Relaxed structures: KRbSn2O3

In KRbSn2O3, every Sn atom was replaced by Cr, Mn, Co or Pt. Each began in the structure of KRbSn2O3, and the atoms and the lattice relaxed within its symmetry.

KRbCo2O3 (R-3m), held on the lattice of KRbSn2O3, spin-polarized, relaxed in PBEsol (VASP):
{"group": "R-3m", "cell": {"a": 6.048, "c": 14.648}, "sites": [["Co", "6c", 0, 0, 0.1902], ["K", "3b", 0, 0, 0.5], ["O", "9d", 0, 0.5, 0.5], ["Rb", "3a", 0, 0, 0]]}
